Relaxed structures: Co2Cu5

Films of Co2Cu5 with (11-20) faces were cut to different thicknesses. Each has the bulk's composition, and bare surfaces. Indices refer to the conventional cell of the ordered crystal (R-3m). On the cubic axes of the simpler crystal in which Co and Cu aren't told apart, (11-20) is of the type {110}. The in-plane lattice was held at the bulk's, and all atoms relaxed.

Co2Cu5 (R-3m), spin-polarized, relaxed in r2SCAN:
{"group": "R-3m", "cell": {"a": 2.505, "c": 43.404}, "sites": [["Co", "6c", 0, 0, 0.3556], ["Cu", "3b", 0, 0, 0.5], ["Cu", "6c", 0, 0, 0.0707], ["Cu", "6c", 0, 0, 0.2147]]}

The (11-20) surface of Co2Cu5 (R-3m), 3.7 Å film, spin-polarized, relaxed in r2SCAN:
21
Lattice="14.5412 0.0068 0 -0.4336 4.3172 0 0 0 15.4947" pbc="T T F"
Cu 7.271 0.003 6.54
Cu 5.076 1.253 6.536
Cu 11.261 1.835 6.534
Cu 2.847 2.489 6.534
Cu 9.032 3.071 6.536
Co 13.489 0.611 6.651
Co 0.618 3.713 6.651
Cu 3.116 0.34 7.747
Cu 9.259 0.923 7.747
Co 0.866 1.517 7.747
Cu 7.054 2.162 7.747
Co 13.242 2.807 7.747
Cu 4.849 3.401 7.747
Cu 10.992 3.984 7.747
Co 13.489 0.611 8.844
Co 0.618 3.713 8.844
Cu 7.271 0.003 8.955
Cu 5.076 1.253 8.959
Cu 11.261 1.835 8.96
Cu 2.847 2.489 8.96
Cu 9.032 3.071 8.959

The (11-20) surface of Co2Cu5 (R-3m), 3.7 Å film, spin-polarized, relaxed in PBEsol:
21
Lattice="14.444 0.0045 0 -0.4314 4.2952 0 0 0 15.4947" pbc="T T F"
Cu 7.222 0.002 6.545
Cu 5.026 1.236 6.54
Cu 11.216 1.847 6.539
Cu 2.796 2.453 6.539
Cu 8.986 3.064 6.54
Co 13.412 0.59 6.644
Co 0.601 3.709 6.644
Cu 3.067 0.32 7.747
Cu 9.213 0.925 7.747
Co 0.821 1.51 7.747
Cu 7.006 2.15 7.747
Co 13.192 2.789 7.747
Cu 4.8 3.374 7.747
Cu 10.945 3.98 7.747
Cu 7.222 0.002 8.95
Co 13.412 0.59 8.851
Co 0.601 3.709 8.851
Cu 5.026 1.236 8.955
Cu 11.216 1.847 8.955
Cu 2.796 2.453 8.955
Cu 8.986 3.064 8.955

The (11-20) surface of Co2Cu5 (R-3m), 5.0 Å film, spin-polarized, relaxed in r2SCAN:
28
Lattice="14.5412 0.0068 0 -0.4336 4.3172 0 0 0 16.7421" pbc="T T F"
Cu 7.271 0.003 6.556
Cu 5.075 1.257 6.558
Cu 11.258 1.831 6.568
Cu 2.85 2.494 6.568
Cu 9.033 3.067 6.558
Co 13.514 0.625 6.696
Co 0.594 3.699 6.696
Cu 3.098 0.347 7.678
Cu 9.251 0.911 7.679
Co 0.853 1.546 7.705
Cu 7.054 2.162 7.678
Co 13.254 2.778 7.705
Cu 4.856 3.413 7.679
Cu 11.01 3.977 7.678
Co 13.471 0.62 9.037
Co 0.636 3.704 9.037
Cu 7.271 0.003 9.064
Cu 5.073 1.254 9.063
Cu 11.227 1.818 9.064
Cu 2.881 2.506 9.064
Cu 9.035 3.07 9.063
Co 0.811 1.541 10.046
Co 13.297 2.783 10.046
Cu 3.066 0.335 10.174
Cu 9.249 0.909 10.184
Cu 7.054 2.162 10.186
Cu 4.858 3.415 10.184
Cu 11.041 3.989 10.174

The (11-20) surface of Co2Cu5 (R-3m), 5.0 Å film, spin-polarized, relaxed in PBEsol:
28
Lattice="14.444 0.0045 0 -0.4314 4.2952 0 0 0 16.7421" pbc="T T F"
Cu 7.222 0.002 6.554
Cu 5.03 1.254 6.56
Cu 11.206 1.813 6.565
Cu 2.807 2.487 6.565
Cu 8.983 3.046 6.56
Co 13.419 0.596 6.702
Co 0.594 3.704 6.702
Cu 3.059 0.353 7.688
Cu 9.2 0.9 7.68
Co 0.833 1.546 7.709
Cu 7.006 2.15 7.684
Co 13.179 2.754 7.709
Cu 4.812 3.4 7.68
Cu 10.953 3.947 7.688
Co 13.395 0.606 9.033
Co 0.617 3.693 9.033
Cu 7.222 0.002 9.058
Cu 5.028 1.252 9.062
Cu 11.169 1.799 9.054
Cu 2.844 2.501 9.054
Cu 8.984 3.047 9.062
Co 0.81 1.556 10.04
Co 13.203 2.743 10.04
Cu 3.022 0.339 10.177
Cu 9.199 0.898 10.182
Cu 7.006 2.15 10.188
Cu 4.814 3.401 10.182
Cu 10.99 3.961 10.177

The (11-20) surface of Co2Cu5 (R-3m), 6.2 Å film, spin-polarized, relaxed in r2SCAN:
35
Lattice="14.5412 0.0068 0 -0.4336 4.3172 0 0 0 17.9894" pbc="T T F"
Cu 7.271 0.003 6.538
Cu 5.066 1.247 6.539
Cu 11.263 1.854 6.55
Cu 2.845 2.47 6.55
Cu 9.041 3.077 6.539
Co 13.514 0.645 6.674
Co 0.593 3.679 6.674
Cu 3.09 0.329 7.702
Cu 9.256 0.92 7.692
Co 0.845 1.534 7.747
Cu 7.054 2.162 7.693
Co 13.263 2.791 7.747
Cu 4.852 3.404 7.692
Cu 11.018 3.995 7.702
Cu 7.271 0.003 8.995
Co 13.478 0.611 8.995
Cu 5.074 1.249 8.995
Cu 11.235 1.824 8.995
Cu 2.873 2.5 8.995
Cu 9.033 3.075 8.995
Co 0.63 3.713 8.995
Co 0.845 1.534 10.242
Co 13.263 2.791 10.242
Cu 3.09 0.329 10.287
Cu 9.256 0.92 10.297
Cu 7.054 2.162 10.296
Cu 4.852 3.404 10.297
Cu 11.018 3.995 10.287
Co 13.514 0.645 11.316
Co 0.593 3.679 11.316
Cu 11.263 1.854 11.44
Cu 2.845 2.47 11.44
Cu 7.271 0.003 11.451
Cu 5.066 1.247 11.45
Cu 9.041 3.077 11.45

The (11-20) surface of Co2Cu5 (R-3m), 6.2 Å film, spin-polarized, relaxed in PBEsol:
35
Lattice="14.444 0.0045 0 -0.4314 4.2952 0 0 0 17.9894" pbc="T T F"
Cu 7.222 0.002 6.548
Cu 5.018 1.241 6.546
Cu 8.994 3.059 6.546
Cu 11.226 1.842 6.551
Cu 2.786 2.457 6.551
Co 13.421 0.599 6.684
Co 0.592 3.7 6.684
Cu 3.048 0.332 7.711
Cu 9.212 0.915 7.699
Co 0.811 1.531 7.742
Cu 7.006 2.15 7.699
Co 13.202 2.768 7.742
Cu 4.8 3.385 7.699
Cu 10.964 3.968 7.711
Cu 7.222 0.002 8.995
Co 13.405 0.603 8.995
Cu 5.028 1.243 8.995
Cu 11.191 1.815 8.995
Cu 2.822 2.485 8.995
Cu 8.984 3.056 8.995
Co 0.607 3.697 8.995
Co 0.811 1.531 10.247
Co 13.202 2.768 10.247
Cu 3.048 0.332 10.279
Cu 9.212 0.915 10.291
Cu 7.006 2.15 10.291
Cu 4.8 3.385 10.291
Cu 10.964 3.968 10.279
Co 13.421 0.599 11.306
Co 0.592 3.7 11.306
Cu 7.222 0.002 11.441
Cu 5.018 1.241 11.444
Cu 11.226 1.842 11.438
Cu 2.786 2.457 11.438
Cu 8.994 3.059 11.444
